Relaxed structures: GaAs

In GaAs, one Ga atom in 16 was replaced by Hg or Pb. All runs used one cell of 32 atoms, in which the atoms and the lattice relaxed.

Hg substituting for Ga in GaAs (F-43m), 1 in 16, relaxed in PBE (GPAW):
{"group": "I-43m", "cell": {"a": 11.582}, "sites": [["As", "8c", 0.1307, 0.1307, 0.8693], ["As", "24g", 0.1236, 0.1236, 0.374], ["Ga", "6b", 0, 0, 0.5], ["Ga", "24g", 0.0019, 0.2515, 0.7485], ["Hg", "2a", 0, 0, 0]]}

Pb substituting for Ga in GaAs (F-43m), 1 in 16, relaxed in PBE (GPAW):
{"group": "I-43m", "cell": {"a": 11.651}, "sites": [["As", "8c", 0.1367, 0.1367, 0.8633], ["As", "24g", 0.1234, 0.1234, 0.3747], ["Ga", "6b", 0, 0, 0.5], ["Ga", "24g", 0.0004, 0.2535, 0.2535], ["Pb", "2a", 0, 0, 0]]}
